Crystal record: Hg4SSeTe2 (P-42m)

Hg4SSeTe2 was derived from Cd4SSeTe2 (P-42m; itself made from Cd2SeTe by substitution) by replacing Cd by Hg.

How was it computed?
We optimised the atoms and lattice with plane-wave r2SCAN in VASP, keeping the symmetry. We then ran the hybrid r2SCAN0 (VASP) on the result. For comparison we relaxed it with PBEsol (VASP).

Computing times, on virtual CPUs of a shared Intel Xeon server
Method | k-points | One run
r2SCAN (VASP) | 4×4×4 | not given
r2SCAN (GPAW) | 4×4×4 | 1.9 min on 6 CPUs
PBEsol (VASP) | 4×4×4 | not given
r2SCAN0 (VASP) | 3×3×3 | not given
One run is the wall time to compute the 8-atom cell from scratch, at fixed geometry with those k-points, plus any analysis of its bands, orbitals and charges, which differs between methods.

Spin-orbit coupling is left out of the properties listed below, though the crystal holds Hg and Te. The formation energy's elemental references include the S8 molecule. A review of the runs doubts the band gap from r2SCAN0 (VASP), as the run may have ended in a false, metastable or unconverged electronic or spin state. A review of the runs doubts the band gap from r2SCAN0 (VASP), as the k-mesh, or the interpolation on it, may be too coarse.

What does the calculation predict?
Band gap (eV): r2SCAN gives 0.00, r2SCAN0 gives 0.52, PBEsol gives 0.00
Formation energy (eV/atom): r2SCAN gives −0.184, PBEsol gives −0.145
Volume per atom (Å³): r2SCAN gives 31.63, PBEsol gives 30.81
Highest TO phonon at Γ (cm⁻¹): PBEsol gives 226

It has no band gap in r2SCAN. In GPAW, r2SCAN gives a formation energy of −0.227 eV/atom. The force field Stillinger-Weber disagrees on the highest TO phonon at Γ, giving 323 cm⁻¹.

What is known of its stability?
At 0 K, PBEsol finds no imaginary vibration at the zone centre, though the machine-learned potential PET-OMat-S+D3(BJ) finds a vibration that is very soft or unstable.

Where are the atoms?
The crystal is tetragonal (P-42m). Its primitive cell in fractional coordinates:
a, b, c = 6.335, 6.335, 6.306 Å; α, β, γ = 90°, 90°, 90°
S 0.5 0.5 0
Se 0 0 0
Hg 0.7438 0.7438 0.7711
Hg 0.7438 0.2562 0.2289
Hg 0.2562 0.2562 0.7711
Hg 0.2562 0.7438 0.2289
Te 0.5 0 0.5
Te 0 0.5 0.5

Hg has 1 S at 2.62, 1 Se at 2.71 and 2 Te at 2.82 Å.